Relaxed structures: Nb2Ru5Al

In Nb2Ru5Al, every Ru atom was replaced by Ni, Cu, Ir or Pt. Each began in the structure of Nb2Ru5Al, and the atoms and the lattice relaxed within its symmetry.

Nb2Ni5Al (Pmmm), unstable to distortion according to a learned potential, relaxed in PBEsol (VASP):
{"group": "Pmmm", "cell": {"a": 3.31, "b": 3.904, "c": 7.832}, "sites": [["Al", "1e", 0, 0.5, 0], ["Nb", "2q", 0, 0, 0.2593], ["Ni", "1b", 0.5, 0, 0], ["Ni", "1d", 0.5, 0, 0.5], ["Ni", "1g", 0, 0.5, 0.5], ["Ni", "2t", 0.5, 0.5, 0.2644]]}

Nb2Cu5Al (Pmmm), unstable to distortion according to a learned potential, relaxed in PBEsol (VASP):
{"group": "Pmmm", "cell": {"a": 3.73, "b": 3.867, "c": 7.601}, "sites": [["Al", "1e", 0, 0.5, 0], ["Cu", "1b", 0.5, 0, 0], ["Cu", "1d", 0.5, 0, 0.5], ["Cu", "1g", 0, 0.5, 0.5], ["Cu", "2t", 0.5, 0.5, 0.2549], ["Nb", "2q", 0, 0, 0.2533]]}

Nb2Ir5Al (Pmmm), relaxed in PBEsol (VASP):
{"group": "Pmmm", "cell": {"a": 3.769, "b": 3.941, "c": 7.951}, "sites": [["Al", "1e", 0, 0.5, 0], ["Ir", "1b", 0.5, 0, 0], ["Ir", "1d", 0.5, 0, 0.5], ["Ir", "1g", 0, 0.5, 0.5], ["Ir", "2t", 0.5, 0.5, 0.2524], ["Nb", "2q", 0, 0, 0.2596]]}

Nb2Pt5Al (Pmmm), relaxed in PBEsol (VASP):
{"group": "Pmmm", "cell": {"a": 3.939, "b": 3.956, "c": 7.895}, "sites": [["Al", "1e", 0, 0.5, 0], ["Nb", "2q", 0, 0, 0.2533], ["Pt", "1b", 0.5, 0, 0], ["Pt", "1d", 0.5, 0, 0.5], ["Pt", "1g", 0, 0.5, 0.5], ["Pt", "2t", 0.5, 0.5, 0.2458]]}

Nb2Cu5Al (Pmmm), held on the lattice of Nb2Ru5Al, relaxed in r2SCAN (VASP):
{"group": "Pmmm", "cell": {"a": 3.538, "b": 4.051, "c": 8.198}, "sites": [["Al", "1e", 0, 0.5, 0], ["Cu", "1b", 0.5, 0, 0], ["Cu", "1d", 0.5, 0, 0.5], ["Cu", "1g", 0, 0.5, 0.5], ["Cu", "2t", 0.5, 0.5, 0.2392], ["Nb", "2q", 0, 0, 0.254]]}

Nb2Cu5Al (Pmmm), held on the lattice of Nb2Ru5Al, relaxed in PBEsol (VASP):
{"group": "Pmmm", "cell": {"a": 3.605, "b": 3.975, "c": 8.057}, "sites": [["Al", "1e", 0, 0.5, 0], ["Cu", "1b", 0.5, 0, 0], ["Cu", "1d", 0.5, 0, 0.5], ["Cu", "1g", 0, 0.5, 0.5], ["Cu", "2t", 0.5, 0.5, 0.2429], ["Nb", "2q", 0, 0, 0.2547]]}
